Mg2Zn2S3Te (Pmmm)

Mg2Zn2S3Te was derived from Cd2Hg2S3Te (Pmm2; itself made from CdS by substitution) by replacing Cd by Mg, then replacing Hg by Zn.

Method
We optimised the atoms and lattice with plane-wave r2SCAN in VASP, keeping the symmetry. For comparison we relaxed it with PBEsol (GPAW), the machine-learned potential PET-OMat-S and TM (VASP).

Computing times, on virtual CPUs of a shared Intel Xeon server
Method | k-points | One run
r2SCAN (VASP) | 9×6×5 | not given
r2SCAN (GPAW) | 9×6×5 | 2.3 min on 8 CPUs
PBEsol (GPAW) | 9×6×5 | 3.5 min on 2 CPUs
r2SCAN+rVV10 (VASP) | 9×6×5 | not given
TM (VASP) | 9×6×5 | not given
HSE06 (VASP) | 8×6×4 | not given
PET-OMat-S | n/a | under 1 s on 1 CPU
One run is the wall time to compute the 8-atom cell from scratch, at fixed geometry with those k-points, plus any analysis of its bands, orbitals and charges, which differs between methods. HSE06 (VASP) takes its exact exchange from every second k-point along each axis.

A machine-learned potential finds that this structure, once disturbed, distorts and gains at least 129 meV per atom. The formation energy's elemental references include the S8 molecule. TM is Tao and Mo's meta-GGA, which comes from an expansion of the density matrix. The density of states is a broadened average over interpolated bands, and can be 20% or more from the value at the Fermi level itself.

Structure
data_Mg2Zn2S3Te
_symmetry_space_group_name_H-M 'Pmmm'
_symmetry_Int_Tables_number 47
_cell_length_a 3.678
_cell_length_b 5.516
_cell_length_c 7.468
_cell_angle_alpha 90
_cell_angle_beta 90
_cell_angle_gamma 90
loop_
_atom_site_label
_atom_site_fract_x
_atom_site_fract_y
_atom_site_fract_z
S1 0 0.5 0.2574
S2 0.5 0 0.5
Mg1 0.5 0.5 0
Mg2 0.5 0.5 0.5
Te1 0.5 0 0
Zn1 0 0 0.278

Properties
Property | r2SCAN | PBEsol | PET-OMat-S | TM
Formation energy (eV/atom) | −0.967 | −0.840 | −0.789 | −0.871
Volume per atom (Å³) | 18.94 | 18.54 | 19.41 | 18.54
Density of states at E_F (states/eV per atom) | 0.09 | 0.10 | n/a | 0.09

It has no band gap in r2SCAN. It has none in HSE06 either.

Stability
At 0 K, PET-OMat-S finds it unstable, with imaginary vibration at the zone centre (down to 123i cm⁻¹).